Relaxed structures: InGaN2

One point defect at a time was put into InGaN2: In vacancy (site 1 of 3); In vacancy (site 2 of 3); Ga-on-In antisite (site 3 of 3). The perfect cell has 36 atoms. Its lattice was held, and the atoms relaxed.

A neutral In vacancy (site 1 of 3) in InGaN2 (P3m1), 36-atom cell, spin-polarized, relaxed in PBEsol (VASP):
{"group": "P31m", "cell": {"a": 5.81, "c": 16.501}, "sites": [["Ga", "1a", 0, 0, 0.3373], ["Ga", "1a", 0, 0, 0.6707], ["Ga", "2b", "1/3", "2/3", 0.3365], ["Ga", "2b", "1/3", "2/3", 0.67], ["Ga", "3c", 0, 0.6659, 0.8237], ["In", "2b", "1/3", "2/3", 0.9886], ["In", "3c", 0, 0.667, 0.5039], ["In", "3c", 0, 0.6691, 0.1696], ["N", "1a", 0, 0, 0.2212], ["N", "1a", 0, 0, 0.5537], ["N", "1a", 0, 0, 0.8465], ["N", "2b", "1/3", "2/3", 0.2201], ["N", "2b", "1/3", "2/3", 0.5532], ["N", "2b", "1/3", "2/3", 0.8578], ["N", "3c", 0, 0.6597, 0.0418], ["N", "3c", 0, 0.6653, 0.7047], ["N", "3c", 0, 0.6663, 0.3724]]}

A neutral In vacancy (site 2 of 3) in InGaN2 (P3m1), 36-atom cell, spin-polarized, relaxed in PBEsol (VASP):
{"group": "P31m", "cell": {"a": 5.81, "c": 16.501}, "sites": [["Ga", "1a", 0, 0, 0.8239], ["Ga", "2b", "1/3", "2/3", 0.8231], ["Ga", "3c", 0, 0.3291, 0.6694], ["Ga", "3c", 0, 0.3352, 0.337], ["In", "1a", 0, 0, 0.1711], ["In", "2b", "1/3", "2/3", 0.1703], ["In", "2b", "1/3", "2/3", 0.5019], ["In", "3c", 0, 0.3331, 0.9906], ["N", "1a", 0, 0, 0.0411], ["N", "1a", 0, 0, 0.3602], ["N", "1a", 0, 0, 0.7064], ["N", "2b", "1/3", "2/3", 0.0406], ["N", "2b", "1/3", "2/3", 0.3713], ["N", "2b", "1/3", "2/3", 0.7053], ["N", "3c", 0, 0.3337, 0.859], ["N", "3c", 0, 0.3345, 0.2196], ["N", "3c", 0, 0.3389, 0.5541]]}

A neutral Ga-on-In antisite (site 3 of 3) in InGaN2 (P3m1), 36-atom cell, relaxed in PBEsol (VASP):
{"group": "P31m", "cell": {"a": 5.81, "c": 16.501}, "sites": [["Ga", "1a", 0, 0, 0.1719], ["Ga", "1a", 0, 0, 0.8234], ["Ga", "2b", "1/3", "2/3", 0.8251], ["Ga", "3c", 0, 0.3281, 0.3327], ["Ga", "3c", 0, 0.3346, 0.6695], ["In", "1a", 0, 0, 0.5038], ["In", "2b", "1/3", "2/3", 0.1702], ["In", "2b", "1/3", "2/3", 0.5007], ["In", "3c", 0, 0.3271, 0.9936], ["N", "1a", 0, 0, 0.0521], ["N", "1a", 0, 0, 0.3719], ["N", "1a", 0, 0, 0.7048], ["N", "2b", "1/3", "2/3", 0.0406], ["N", "2b", "1/3", "2/3", 0.3676], ["N", "2b", "1/3", "2/3", 0.7063], ["N", "3c", 0, 0.3106, 0.2149], ["N", "3c", 0, 0.3313, 0.8608], ["N", "3c", 0, 0.3354, 0.5522]]}
